Relaxed structures: GeMoCSn

In GeMoCSn, every Ge atom was replaced by Ti, Zr, Ta or Pb. Each began in the structure of GeMoCSn, and the atoms and the lattice relaxed within its symmetry.

TiMoCSn (Pmm2), unstable to distortion according to a learned potential, relaxed in PBE (CP2K):
{"group": "Pmm2", "cell": {"a": 3.078, "b": 3.185, "c": 7.477}, "sites": [["C", "1d", 0.5, 0.5, 0.5268], ["Mo", "1b", 0, 0.5, 0.6923], ["Sn", "1c", 0.5, 0, 0.3064], ["Ti", "1a", 0, 0, 0.9746]]}

ZrMoCSn (Pmm2), unstable to distortion according to a learned potential, relaxed in PBE (CP2K):
{"group": "Pmm2", "cell": {"a": 3.167, "b": 3.207, "c": 7.781}, "sites": [["C", "1d", 0.5, 0.5, 0.5274], ["Mo", "1b", 0, 0.5, 0.6779], ["Sn", "1c", 0.5, 0, 0.3152], ["Zr", "1a", 0, 0, 0.9794]]}

TaMoCSn (Pmm2), unstable to distortion according to a learned potential, relaxed in PBE (CP2K):
{"group": "Pmm2", "cell": {"a": 3.077, "b": 3.24, "c": 7.447}, "sites": [["C", "1d", 0.5, 0.5, 0.5248], ["Mo", "1b", 0, 0.5, 0.6915], ["Sn", "1c", 0.5, 0, 0.3101], ["Ta", "1a", 0, 0, 0.9735]]}

PbMoCSn (Pmm2), unstable to distortion according to a learned potential, relaxed in PBE (CP2K):
{"group": "Pmm2", "cell": {"a": 3.152, "b": 3.171, "c": 8.992}, "sites": [["C", "1d", 0.5, 0.5, 0.5412], ["Mo", "1b", 0, 0.5, 0.6671], ["Pb", "1a", 0, 0, 0.9526], ["Sn", "1c", 0.5, 0, 0.3391]]}

TaMoCSn (Pmm2), held on the lattice of GeMoCSn, relaxed in PBEsol (GPAW):
{"group": "Pmm2", "cell": {"a": 3.478, "b": 3.584, "c": 6.029}, "sites": [["C", "1d", 0.5, 0.5, 0.4686], ["Mo", "1c", 0.5, 0, 0.3317], ["Sn", "1b", 0, 0.5, 0.6732], ["Ta", "1a", 0, 0, 0.0265]]}

TaMoCSn (Pmm2), held on the lattice of GeMoCSn, relaxed in PBE (CP2K):
{"group": "Pmm2", "cell": {"a": 3.599, "b": 3.617, "c": 6.139}, "sites": [["C", "1d", 0.5, 0.5, 0.5317], ["Mo", "1b", 0, 0.5, 0.6713], ["Sn", "1c", 0.5, 0, 0.3281], ["Ta", "1a", 0, 0, 0.969]]}
